Relaxed structures: TiTaNbN3

A uniaxial stress strained TiTaNbN3 along [001]. Positive strain is tensile. Indices refer to the conventional cell of the ordered crystal (Pmm2). On the hexagonal axes of the simpler crystal in which Ti and Ta aren't told apart, [001] is of the type <10-10>. The atoms and the rest of the lattice relaxed, so that the only stress is the imposed one.

TiTaNbN3 (Pmm2), -2% uniaxial strain along [001], relaxed in PBEsol (VASP):
{"group": "Pmm2", "cell": {"a": 2.932, "b": 8.429, "c": 4.943}, "sites": [["N", "1a", 0, 0, 0.3344], ["N", "1c", 0.5, 0, 0.8314], ["N", "2g", 0, 0.3307, 0.3337], ["N", "2h", 0.5, 0.3314, 0.8312], ["Nb", "1b", 0, 0.5, 0.6686], ["Nb", "1d", 0.5, 0.5, 0.1664], ["Ta", "2h", 0.5, 0.1659, 0.1644], ["Ti", "2g", 0, 0.1634, 0.6703]]}

TiTaNbN3 (Pmm2), -1% uniaxial strain along [001], relaxed in PBEsol (VASP):
{"group": "Pmm2", "cell": {"a": 2.921, "b": 8.42, "c": 4.993}, "sites": [["N", "1a", 0, 0, 0.3349], ["N", "1c", 0.5, 0, 0.8321], ["N", "2g", 0, 0.3309, 0.3342], ["N", "2h", 0.5, 0.3315, 0.8318], ["Nb", "1b", 0, 0.5, 0.6682], ["Nb", "1d", 0.5, 0.5, 0.1658], ["Ta", "2h", 0.5, 0.1659, 0.1635], ["Ti", "2g", 0, 0.1634, 0.67]]}

TiTaNbN3 (Pmm2), +1% uniaxial strain along [001], relaxed in PBEsol (VASP):
{"group": "Pmm2", "cell": {"a": 2.9, "b": 8.402, "c": 5.094}, "sites": [["N", "1a", 0, 0, 0.3355], ["N", "1c", 0.5, 0, 0.8334], ["N", "2g", 0, 0.3311, 0.3352], ["N", "2h", 0.5, 0.3316, 0.8327], ["Nb", "1b", 0, 0.5, 0.6674], ["Nb", "1d", 0.5, 0.5, 0.1647], ["Ta", "2h", 0.5, 0.1659, 0.162], ["Ti", "2g", 0, 0.1633, 0.6696]]}

TiTaNbN3 (Pmm2), +2% uniaxial strain along [001], relaxed in PBEsol (VASP):
{"group": "Pmm2", "cell": {"a": 2.892, "b": 8.392, "c": 5.145}, "sites": [["N", "1a", 0, 0, 0.3356], ["N", "1c", 0.5, 0, 0.834], ["N", "2g", 0, 0.3312, 0.3356], ["N", "2h", 0.5, 0.3316, 0.8331], ["Nb", "1b", 0, 0.5, 0.6672], ["Nb", "1d", 0.5, 0.5, 0.1643], ["Ta", "2h", 0.5, 0.166, 0.1613], ["Ti", "2g", 0, 0.1633, 0.6695]]}

TiTaNbN3 (Pmm2), +2% uniaxial strain along [001], other dimensions held, relaxed in PBEsol (VASP):
{"group": "Pmm2", "cell": {"a": 2.909, "b": 8.412, "c": 5.145}, "sites": [["N", "1a", 0, 0, 0.335], ["N", "1c", 0.5, 0, 0.8342], ["N", "2g", 0, 0.3312, 0.3351], ["N", "2h", 0.5, 0.3318, 0.8331], ["Nb", "1b", 0, 0.5, 0.6674], ["Nb", "1d", 0.5, 0.5, 0.1645], ["Ta", "2h", 0.5, 0.166, 0.1615], ["Ti", "2g", 0, 0.1633, 0.6698]]}
